Relaxed structures: As3SbSeTe5

In As3SbSeTe5, one Te atom in 15 (site 4 of 5) was replaced by P or I. All runs used one cell of 30 atoms, in which the atoms and the lattice relaxed.

As3SbSeTe5 (P1), relaxed in PBEsol (VASP):
30
Lattice="0.8791 4.0502 -6.9557 -9.7597 -2.0216 0.0958 -0.889 8.1273 6.9701" pbc="T T T"
Sb -7.247 4.063 -5.432
As -1.151 4.055 -4.844
Se -5.849 2.03 -4.02
Te 0.41 2.023 -3.391
Te 0.407 6.082 -3.386
Te -3.167 4.055 -2.805
Te -3.17 8.114 -2.8
As -7.462 2.034 -2.054
As -7.466 6.093 -2.049
As -1.846 2.027 -1.393
As -1.849 6.086 -1.388
Te -6.039 0.013 -0.73
Te -6.043 4.073 -0.726
Te -6.046 8.132 -0.721
Te -0.07 4.06 -0.082
Te -0.073 8.12 -0.077
Te -3.557 2.025 0.812
Te -3.56 6.084 0.817
Te -3.563 10.144 0.822
Sb -8.13 4.072 1.529
Sb -8.133 8.131 1.534
As -2.033 4.064 2.116
As -2.036 8.123 2.121
Se -6.731 2.039 2.941
Se -6.735 6.098 2.945
Te -0.476 6.091 3.574
Te -4.052 8.123 4.161
As -8.348 6.102 4.912
As -2.732 6.095 5.573
Te -0.956 8.129 6.883

P substituting for Te (site 4 of 5) in As3SbSeTe5 (P1), 1 in 15, relaxed in PBEsol (VASP):
30
Lattice="0.7819 3.9997 -6.9316 -9.6406 -1.9991 -0.0282 -0.796 8.0653 6.9681" pbc="T T T"
Sb -7.395 4 -5.335
As -1.041 4.282 -4.626
Se -5.795 2.028 -4.162
P 0.231 6.01 -3.465
Te -9.247 -0.004 -3.438
Te -3.134 4.049 -2.783
Te -3.118 7.992 -2.838
As -7.519 1.974 -2.107
As -7.459 6.105 -2.134
As -1.815 1.996 -1.378
As -1.735 6.036 -1.354
Te -5.951 4.012 -0.9
Te -5.94 8.044 -0.899
Te -6.097 0.044 -0.814
Te -0.012 4.019 -0.126
Te -0.06 8.063 -0.085
Te -3.509 5.972 0.745
Te -3.492 2.014 0.833
Te -3.603 10.097 0.789
Sb -7.941 4.062 1.408
Sb -7.914 8.061 1.459
As -2.224 8.043 2.009
As -1.792 3.79 2.312
Se -6.608 1.992 2.788
Se -6.545 6.045 2.782
Te -0.408 6.02 3.551
Te -4.044 8.065 4.155
As -8.278 6.083 4.848
As -2.671 6.053 5.579
Te -0.817 8.04 6.832

I substituting for Te (site 4 of 5) in As3SbSeTe5 (P1), 1 in 15, relaxed in PBEsol (VASP):
30
Lattice="0.8654 4.0931 -7.0205 -9.6772 -2.0414 0.0894 -0.8702 8.1754 7.0137" pbc="T T T"
As -1.356 4.019 -4.931
Se -5.738 2.038 -4.079
Te 0.4 2.063 -3.419
I 0.406 6.133 -3.43
Te -3.172 4.067 -2.805
Te -3.166 8.205 -2.811
As -7.275 6.208 -2.069
As -7.243 1.997 -2.049
As -1.784 2.023 -1.379
As -1.904 6.155 -1.358
Te -5.976 -0.043 -0.764
Te -6.012 8.224 -0.77
Te -5.904 4.089 -0.708
Te -0.071 4.091 -0.078
Te -0.054 8.178 -0.07
Te -3.614 2.045 0.771
Te -3.572 6.168 0.824
Te -3.548 10.177 0.834
Sb -7.954 0.014 1.447
Sb -8.018 4.1 1.504
Sb -8.01 8.162 1.519
As -2.168 4.155 2.024
As -1.93 8.198 2.187
Se -6.607 2.076 2.943
Se -6.715 6.136 2.957
Te -0.459 6.104 3.587
Te -3.972 8.161 4.201
As -8.486 6.13 4.883
As -2.672 6.133 5.6
Te -0.923 8.183 6.941
